Relaxed structures: NiAs2

Films of NiAs2 with (111) faces were cut to different thicknesses. Each has the bulk's composition, and bare surfaces. The in-plane lattice was held at the bulk's, and all atoms relaxed.

The (111) surface of NiAs2 (Fm-3m), 6.7 Å film, relaxed in PBEsol (VASP):
6
Lattice="4.0883 0 0 -2.0442 3.5406 0 0 0 18.0071" pbc="T T F"
As 0 0 6.653
Ni 0 2.36 7.442
As 2.044 1.18 8.082
As 0 2.36 9.926
Ni 2.044 1.18 10.565
As 0 0 11.355

The (111) surface of NiAs2 (Fm-3m), 10.0 Å film, relaxed in PBEsol (VASP):
9
Lattice="4.0883 0 0 -2.0442 3.5406 0 0 0 21.3452" pbc="T T F"
As 0 0 6.608
Ni 0 2.36 7.435
As 2.044 1.18 8.129
As 0 2.36 9.905
Ni 2.044 1.18 10.673
As 0 0 11.441
As 2.044 1.18 13.217
Ni 0 0 13.91
As 0 2.36 14.738

The (111) surface of NiAs2 (Fm-3m), 13.4 Å film, relaxed in PBEsol (VASP):
12
Lattice="4.0883 0 0 -2.0442 3.5406 0 0 0 24.6833" pbc="T T F"
As 0 0 6.575
Ni 0 2.36 7.415
As 2.044 1.18 8.121
As 0 2.36 9.882
Ni 2.044 1.18 10.676
As 0 0 11.48
As 2.044 1.18 13.203
Ni 0 0 14.008
As 0 2.36 14.801
As 0 0 16.563
Ni 0 2.36 17.269
As 2.044 1.18 18.108

The (111) surface of NiAs2 (Fm-3m), 16.7 Å film, relaxed in PBEsol (VASP):
15
Lattice="4.0883 0 0 -2.0442 3.5406 0 0 0 28.0214" pbc="T T F"
As 0 0 6.564
Ni 0 2.36 7.409
As 2.044 1.18 8.118
As 0 2.36 9.873
Ni 2.044 1.18 10.681
As 0 0 11.486
As 2.044 1.18 13.19
Ni 0 0 14.011
As 0 2.36 14.832
As 0 0 16.535
Ni 0 2.36 17.34
As 2.044 1.18 18.148
As 0 2.36 19.904
Ni 2.044 1.18 20.613
As 0 0 21.457
